Relaxed structures: BaCo2Ga2

Superlattices of BaCo2Ga2 and BaCo2As2 were built with (110) interfaces. Each has n planes of Ga and then n of As, and n was varied. Each stands free: its atoms and lattice relaxed, so the two kinds of layer share one in-plane lattice. The two pure crystals are given unstrained, in the same structure.

BaCo2Ga2 (I4/mmm), relaxed in PBEsol (GPAW):
{"group": "I4/mmm", "cell": {"a": 4.202, "c": 10.954}, "sites": [["Ba", "2a", 0, 0, 0], ["Co", "4d", 0, 0.5, 0.25], ["Ga", "4e", 0, 0, 0.3437]]}
